Computed properties of ScGaAu2O6 (P2/m)

This crystal was modelled from ScAuO3 (Cmmm) by replacing 50% of the Sc by Ga in an ordered pattern.

Structure relaxed by r2SCAN in our DFT code. Also run on that structure: the hybrid HSE06 (VASP). Relaxed separately: PBEsol (our DFT code).

Computing times, on virtual CPUs of a shared AMD EPYC server
Method | k-points | One run
r2SCAN (our DFT code) | 4×4×9 | 56 s on 1 CPU
PBEsol (our DFT code) | 4×4×9 | 39 s on 1 CPU
MS2 (GPAW) | 4×4×9 | not given
SCAN+rVV10 (VASP) | 4×4×9 | not given
r2SCANh (VASP) | 3×3×5 | not given
HSE06 (VASP) | 3×3×5 | not given
One run is the wall time to compute the 10-atom cell from scratch, at fixed geometry with those k-points, plus any analysis of its bands, orbitals and charges, which differs between methods.

The crystal is monoclinic (P2/m). Its primitive cell in extended XYZ format, in Å:
10
Lattice="3.9092 -4.9498 0 4.0339 5.0505 0 0 0 3.067" pbc="T T T"
O 3.994 -3.596 1.534
O 3.949 3.697 1.534
O 5.337 -1.387 0
O 2.606 1.488 0
O 5.36 1.424 0
O 2.584 -1.323 0
Ga 2.017 2.525 1.534
Sc 1.955 -2.475 1.534
Au 0 0 0
Au 3.972 0.05 0

At 0 K, r2SCAN finds no imaginary vibration at the zone centre, though the machine-learned potential MACE-MPA-0 finds it unstable, with imaginary vibration at the zone centre (down to 37i cm⁻¹). Its r2SCAN energy of mixing from ScAuO3 and GaAuO3 in the Cmmm structure is +15 meV/atom.

Property | r2SCAN | HSE06 | PBEsol
Band gap (eV) | 1.37 | 2.59 | 1.03
Formation energy (eV/atom) | −1.517 | n/a | −1.417
Volume per atom (Å³) | 12.18 | n/a | 12.11
Bulk modulus (GPa) | n/a | n/a | 160
Harmonic-mean hole mass (m_e) | 2.64 | n/a | 2.72
Long-wavelength refractive index | 2.48 | n/a | n/a

In r2SCAN the valence edge is mainly O p and Au d; the conduction edge is mainly Au d and O p. The machine-learned potential MACE-MPA-0 disagrees on the bulk modulus, giving 117 GPa.